Relaxed structures: Al2O3

In Al2O3, every Al atom was replaced by Sc, In or Lu. Each began in the structure of Al2O3, and the atoms and the lattice relaxed within its symmetry.

Al2O3 (C2/m), relaxed in rev-vdW-DF2 (VASP):
{"group": "C2/m", "cell": {"a": 11.856, "b": 2.931, "c": 5.654, "beta": 104.04}, "sites": [["Al", "4i", 0.0907, 0, 0.2959], ["Al", "4i", 0.1581, 0.5, 0.8169], ["O", "4i", 0.0049, 0.5, 0.2432], ["O", "4i", 0.1615, 0, 0.6092], ["O", "4i", 0.1733, 0, 0.0661]]}

Lu2O3 (C2/m), unstable to distortion according to a learned potential, relaxed in r2SCAN (our DFT code):
{"group": "C2/m", "cell": {"a": 12.832, "b": 3.395, "c": 6.657, "beta": 116.76}, "sites": [["Lu", "4i", 0.1286, 0, 0.2892], ["Lu", "4i", 0.1349, 0.5, 0.7588], ["O", "4i", 0.0523, 0.5, 0.371], ["O", "4i", 0.1257, 0, 0.9582], ["O", "4i", 0.2327, 0, 0.6638]]}

Lu2O3 (C2/m), unstable to distortion according to a learned potential, relaxed in PBEsol (our DFT code):
{"group": "C2/m", "cell": {"a": 12.74, "b": 3.39, "c": 6.63, "beta": 117.15}, "sites": [["Lu", "4i", 0.1272, 0, 0.2886], ["Lu", "4i", 0.1359, 0.5, 0.7591], ["O", "4i", 0.0525, 0.5, 0.373], ["O", "4i", 0.1247, 0, 0.957], ["O", "4i", 0.2336, 0, 0.6651]]}

Lu2O3 (C2/m), unstable to distortion according to a learned potential, relaxed in rev-vdW-DF2 (VASP):
{"group": "C2/m", "cell": {"a": 12.85, "b": 3.41, "c": 6.687, "beta": 117.11}, "sites": [["Lu", "4i", 0.1276, 0, 0.2887], ["Lu", "4i", 0.1364, 0.5, 0.7594], ["O", "4i", 0.0518, 0.5, 0.3711], ["O", "4i", 0.1271, 0, 0.9593], ["O", "4i", 0.2332, 0, 0.6633]]}
